Relaxed structures: Pt4Bi7Sb

In Pt4Bi7Sb, every Bi atom was replaced by Na or Pb. Each began in the structure of Pt4Bi7Sb, and the atoms and the lattice relaxed within its symmetry.

Pt4Na7Sb (R3), relaxed in PBEsol (GPAW) (doubtful):
{"group": "R3", "cell": {"a": 9.446, "c": 11.965}, "sites": [["Na", "3a", 0, 0, 0.8831], ["Na", "9b", 0.008, 0.2184, 0.6137], ["Na", "9b", 0.1095, 0.7733, 0.0512], ["Pt", "3a", 0, 0, 0.4346], ["Pt", "9b", 0.1509, 0.375, 0.8223], ["Sb", "3a", 0, 0, 0.2208]]}

Pt4Na7Sb (R3m), held on the lattice of Pt4Bi7Sb, relaxed in PBEsol (GPAW):
{"group": "R3m", "cell": {"a": 9.387, "c": 11.74}, "sites": [["Na", "3a", 0, 0, 0.784], ["Na", "9b", 0.1694, 0.3388, 0.5967], ["Na", "9b", 0.1961, 0.3923, 0.0771], ["Pt", "3a", 0, 0, 0.5517], ["Pt", "9b", 0.1812, 0.3624, 0.8367], ["Sb", "3a", 0, 0, 0.1324]]}
